Computed properties of Mo2WCo3AlGe2 (Pm)

Mo2WCo3AlGe2 was modelled from Ti2WCo3Ge3 (Amm2; itself made from TiCoGe by substitution) by replacing 33.3% of the Ge by Al in an ordered pattern, then replacing Ti by Mo.

We optimised the atoms and lattice with plane-wave PBEsol, keeping the symmetry. We then ran the hybrid HSE06 on the result. For comparison we relaxed it with the machine-learned potential PET-OMat-S and r2SCAN.

Computing times, on virtual CPUs of a shared Intel Xeon server
Method | k-points | One run
PBEsol | 9×6×6 | 1.9 min on 2 CPUs
r2SCAN | 9×6×6 | 3.5 min on 1 CPU
HSE06 | 9×6×6 | 5 min on 6 CPUs
HSE03 | 9×6×6 | 3.5 min on 6 CPUs
PET-OMat-S | n/a | under 1 s on 1 CPU
One run is the wall time to compute the 9-atom cell from scratch, at fixed geometry with those k-points, plus any analysis of its bands, orbitals and charges, which differs between methods.

The properties listed below are for a state with no moment on Co. HSE06 tends to make a metal's bands too wide and its moments too large, so a GGA is often nearer to measurement. The density of states is a broadened average over interpolated bands, and can be 20% or more from the value at the Fermi level itself.

The crystal is monoclinic (Pm). Its primitive cell in JSON:
{"lattice_angstrom": [[3.6091, 0.0, 0.0], [0.0, 5.3076, 3.0729], [0.0, -5.3097, 3.0758]], "species": ["Mo", "Mo", "Co", "Co", "Co", "Al", "Ge", "Ge", "W"], "fractional": [[0.5, 0.5837, 0.0021], [0.5, 0.0001, 0.5813], [0.0, 0.2519, 0.0119], [0.0, 0.743, 0.7432], [0.0, 0.0127, 0.2523], [0.0, 0.3333, 0.6746], [0.0, 0.6737, 0.3331], [0.5, 0.9913, 0.9902], [0.5, 0.4102, 0.4112]]}

At 0 K, PET-OMat-S finds no imaginary vibration in a supercell of 72 atoms.

Method | Formation energy (eV/atom) | Volume per atom (Å³) | Bulk modulus (GPa) | Density of states at E_F (states/eV per atom)
PBEsol | −0.079 | 13.09 | n/a | 1.11
HSE06 | n/a | n/a | n/a | 0.53
PET-OMat-S | −0.033 | 13.54 | 199 | n/a
r2SCAN | 0.048 | 13.23 | n/a | 0.86

It has no band gap in PBEsol, and the states at the Fermi level are mainly Co d and Mo d. It has none in HSE06 or HSE03 either.